Relaxed structures: TaNi4Al5

In TaNi4Al5, every Ni atom was replaced by Ti, Co or Rh. Each began in the structure of TaNi4Al5, and the atoms and the lattice relaxed within its symmetry.

TaRh4Al5 (P4/mmm), held on the lattice of TaNi4Al5, relaxed in r2SCAN:
{"group": "P4/mmm", "cell": {"a": 2.853, "c": 15.566}, "sites": [["Al", "1d", 0.5, 0.5, 0.5], ["Al", "2h", 0.5, 0.5, 0.1209], ["Al", "2h", 0.5, 0.5, 0.3096], ["Rh", "2g", 0, 0, 0.2151], ["Rh", "2g", 0, 0, 0.4053], ["Ta", "1a", 0, 0, 0]]}

TaRh4Al5 (P4/mmm), held on the lattice of TaNi4Al5, relaxed in PBEsol:
{"group": "P4/mmm", "cell": {"a": 2.845, "c": 15.591}, "sites": [["Al", "1d", 0.5, 0.5, 0.5], ["Al", "2h", 0.5, 0.5, 0.1203], ["Al", "2h", 0.5, 0.5, 0.3095], ["Rh", "2g", 0, 0, 0.2148], ["Rh", "2g", 0, 0, 0.4052], ["Ta", "1a", 0, 0, 0]]}
